Orthorhombic Ba7Cr2Al2Ge9 from first principles

The starting structure is that of Ba7Al4Ge9 (Fmm2), with the Al on one of its sites replaced by Cr.

Method
VASP relaxed the atoms and the lattice in PBE, with PBE PAW potentials (Al, Cr_pv, Ge_d, Ba_sv_GW), a 520 eV cutoff, Gaussian smearing of 0.1 eV and 4×4×4 k-points along the computed cell's own vectors. The spins are collinear and spin–orbit coupling is left out, so no moment has an orbital part. An atom's moment is the part within a sphere round it, so the atoms' moments needn't add up to the cell's. In a test, such moments on V to Ni lay typically 0.2 to 0.4 μB from measured ordered moments. In a test, a search of spin orders like the one below ended with antiparallel spins for three in four known antiferromagnets, and with parallel ones for seven in eight ferromagnets.

Computing times, on virtual CPUs of a shared Intel Xeon server
Method | k-points | Work | Runs | Total CPU time
PBE (VASP) | 4×4×4 | 1 cell of 20 atoms, relaxed | 4 | 8.5 h
A total includes any relaxation, mostly from another method's geometry, and further runs for band edges, spin states, other properties or references, whose cells and meshes can differ.

The PBE formation energy is against the pure elements, each relaxed by the same method, and has no fitted corrections. In a test on known compounds, such values lay typically 0.05 eV per atom from measured enthalpies, and over 0.18 in one case of ten. It doesn't show whether the crystal is stable against other compounds.

Results
Net spin moment of the 20-atom cell: PBE gives 7.49 μB
Formation energy: PBE gives −0.409 eV/atom
Volume: PBE gives 29.49 Å³ per atom

In PBE the state given has parallel spins, and no gap or one of under 0.1 eV. Its spins started with sizes of 3 μB on Cr. The crystal was first relaxed from a start with parallel spins, and one other pattern of signs was then tried at that geometry. The first state is the one given. The other had antiparallel spins that cancel, and lay 157 meV per atom of Cr above it. An order that wasn't tried may lie lower. The relaxation kept the symmetry of the atoms and their starting spins. Any distortions of under 0.02 Å were then averaged out.

Structure
The crystal is orthorhombic (Fmm2). Its 20-atom cell in JSON:
{"lattice_angstrom": [[5.1807, 0.0, 4.3354], [5.1807, 0.0, -4.3354], [0.0, 13.1294, 4.3354]], "species": ["Al", "Al", "Cr", "Cr", "Ge", "Ge", "Ge", "Ge", "Ge", "Ge", "Ge", "Ge", "Ge", "Ba", "Ba", "Ba", "Ba", "Ba", "Ba", "Ba"], "fractional": [[0.5865, 0.4135, 0.4038], [0.9902, 0.0098, 0.5962], [0.0586, 0.9414, 0.8821], [0.9407, 0.0593, 0.1179], [0.7009, 0.2991, 0.7073], [0.0953, 0.9047, 0.4045], [0.8376, 0.7865, 0.0], [0.1885, 0.8115, 0.6934], [0.8819, 0.1181, 0.3066], [0.2135, 0.1624, 0.0], [0.2424, 0.7576, 0.0], [0.4082, 0.5918, 0.2927], [0.4998, 0.5002, 0.5955], [0.6235, 0.3765, 0.0], [0.1719, 0.3809, 0.7955], [0.0427, 0.4573, 0.5], [0.6191, 0.8281, 0.7955], [0.9674, 0.5854, 0.2045], [0.5427, 0.9573, 0.5], [0.4146, 0.0326, 0.2045]]}

Spin moments in μB, in the same order of atoms:
PBE: 0.01 0.01 3.26 3.26 0.00 0.01 −0.10 −0.05 −0.05 −0.10 0.01 0.00 0.01 0.02 0.01 0.00 0.01 0.01 0.00 0.01